Relaxed structures: RbLaZr2O6

Biaxial strain was applied to RbLaZr2O6 in the (001) plane. Positive strain is tensile. Indices refer to the conventional cell of the ordered crystal (Amm2). The atoms and the rest of the lattice relaxed, so that the only stress is the imposed one.

RbLaZr2O6 (Amm2), +0.8% biaxial strain in the (001) plane, relaxed in PBE (VASP):
{"group": "Amm2", "cell": {"a": 8.455, "b": 5.934, "c": 5.912}, "sites": [["La", "2b", 0.5, 0, 0.9516], ["O", "2a", 0, 0, 0.5059], ["O", "2b", 0.5, 0, 0.533], ["O", "8f", 0.2824, 0.2433, 0.7669], ["Rb", "2a", 0, 0, 0.0019], ["Zr", "4c", 0.2481, 0, 0.499]]}

RbLaZr2O6 (Amm2), +1.6% biaxial strain in the (001) plane, relaxed in PBE (VASP):
{"group": "Amm2", "cell": {"a": 8.522, "b": 5.981, "c": 5.879}, "sites": [["La", "2b", 0.5, 0, 0.951], ["O", "2a", 0, 0, 0.5048], ["O", "2b", 0.5, 0, 0.5329], ["O", "8f", 0.2823, 0.2428, 0.7675], ["Rb", "2a", 0, 0, 0.0014], ["Zr", "4c", 0.2479, 0, 0.4989]]}

RbLaZr2O6 (Amm2), +2.4% biaxial strain in the (001) plane, relaxed in PBE (VASP):
{"group": "Amm2", "cell": {"a": 8.589, "b": 6.028, "c": 5.848}, "sites": [["La", "2b", 0.5, 0, 0.95], ["O", "2a", 0, 0, 0.5038], ["O", "2b", 0.5, 0, 0.5329], ["O", "8f", 0.2822, 0.2424, 0.7683], ["Rb", "2a", 0, 0, 0.0008], ["Zr", "4c", 0.2477, 0, 0.4987]]}

RbLaZr2O6 (Amm2), +2.4% biaxial strain in the (001) plane, other dimensions held, relaxed in PBE (VASP):
{"group": "Amm2", "cell": {"a": 8.589, "b": 6.028, "c": 5.945}, "sites": [["La", "2b", 0.5, 0, 0.9427], ["O", "2a", 0, 0, 0.5041], ["O", "2b", 0.5, 0, 0.5355], ["O", "8f", 0.2816, 0.2423, 0.7701], ["Rb", "2a", 0, 0, 0.0001], ["Zr", "4c", 0.2479, 0, 0.4975]]}
